Crystal record: Ca2FeGe2O7 (P-421m)

The starting structure is that of Ca2ZnGe2O7 (P-421m), with Zn replaced by Fe.

VASP relaxed the atoms and the lattice in PBE+U, with PBE PAW potentials (O, Ca_pv, Fe_pv, Ge_d), a 520 eV cutoff, Gaussian smearing of 0.05 eV, U = 5.3 eV on Fe d and 3×3×4 k-points along the computed cell's own vectors. r2SCAN was run once at that geometry, with no U, from the same starting spins. The spins are collinear and spin–orbit coupling is left out, so no moment has an orbital part. An atom's moment is the part within a sphere round it, so the atoms' moments needn't add up to the cell's. In a test, such moments on V to Ni lay typically 0.2 to 0.4 μB from measured ordered moments. In a test, a search of spin orders like the one below ended with antiparallel spins for three in four known antiferromagnets, and with parallel ones for seven in eight ferromagnets.

Computing times, on virtual CPUs of a shared Intel Xeon server
Method | k-points | Work | Runs | Total CPU time
PBE+U (VASP) | 3×3×4 | 1 cell of 24 atoms, relaxed | 5 | 86 min
r2SCAN (VASP) | 3×3×4 | 1 cell of 24 atoms, fixed geometry | 1 | 49 min
A total includes any relaxation, mostly from another method's geometry, and further runs for band edges, spin states, other properties or references, whose cells and meshes can differ.

A machine-learned potential finds that the relaxed structure, once disturbed, distorts and gains about 7 meV per atom or more. The PBE+U formation energy is against the pure elements, each relaxed by the same method but with no U on Fe. It includes the fitted corrections of Wang et al. (2021) that the Materials Project uses: −0.687 eV for each O and −2.256 eV for each Fe. In a test on known compounds, such values lay typically 0.05 eV per atom from measured enthalpies, and over 0.18 in one case of ten. It doesn't show whether the crystal is stable against other compounds.

Property | Method and value
Net spin moment of the 24-atom cell | PBE+U gives 0.00 μB, r2SCAN gives 0.00 μB
Formation energy | PBE+U gives −2.500 eV/atom
Volume | PBE+U gives 14.48 Å³ per atom

In PBE+U the state given has antiparallel spins that cancel, and a gap at the computed k-points. Its spins started with sizes of 5 μB on Fe. The crystal was first relaxed from a start with parallel spins, and one other pattern of signs was then tried at that geometry. That lay 1 meV per atom of Fe below the first state, so it was relaxed in its turn and is the one given. The first had parallel spins, with a net moment of 8.00 μB for this cell. So small a difference leaves the true order open. The relaxation kept the symmetry of the atoms and their starting spins. Any distortions of under 0.02 Å were then averaged out.

The crystal is tetragonal (P-421m). Its 24-atom cell in JSON:
{"lattice_angstrom": [[8.1616, 0.0, 0.0], [0.0, 8.1616, 0.0], [0.0, 0.0, 5.2173]], "species": ["O", "O", "O", "O", "O", "O", "O", "O", "O", "O", "O", "O", "O", "O", "Ca", "Ca", "Ca", "Ca", "Fe", "Fe", "Ge", "Ge", "Ge", "Ge"], "fractional": [[0.6766, 0.4139, 0.7706], [0.3234, 0.5861, 0.7706], [0.4139, 0.3234, 0.2294], [0.5861, 0.6766, 0.2294], [0.9139, 0.1766, 0.7706], [0.8234, 0.9139, 0.2294], [0.1766, 0.0861, 0.2294], [0.0861, 0.8234, 0.7706], [0.8591, 0.3591, 0.2712], [0.6409, 0.8591, 0.7288], [0.5, 0.0, 0.2095], [0.0, 0.5, 0.7905], [0.1409, 0.6409, 0.2712], [0.3591, 0.1409, 0.7288], [0.3299, 0.8299, 0.5055], [0.1701, 0.3299, 0.4945], [0.8299, 0.6701, 0.4945], [0.6701, 0.1701, 0.5055], [0.5, 0.5, 0.0], [0.0, 0.0, 0.0], [0.1433, 0.6433, 0.9377], [0.3567, 0.1433, 0.0623], [0.6433, 0.8567, 0.0623], [0.8567, 0.3567, 0.9377]]}

Spin moments in μB, in the same order of atoms:
PBE+U: 0.03 0.03 0.03 0.03 −0.03 −0.03 −0.03 −0.03 0.00 0.00 0.00 0.00 0.00 0.00 0.00 0.00 0.00 0.00 3.70 −3.70 0.00 0.00 0.00 0.00
r2SCAN: 0.06 0.06 0.06 0.06 −0.06 −0.06 −0.06 −0.06 0.00 0.00 0.00 0.00 0.00 0.00 0.00 0.00 0.00 0.00 3.59 −3.59 0.00 0.00 0.00 0.00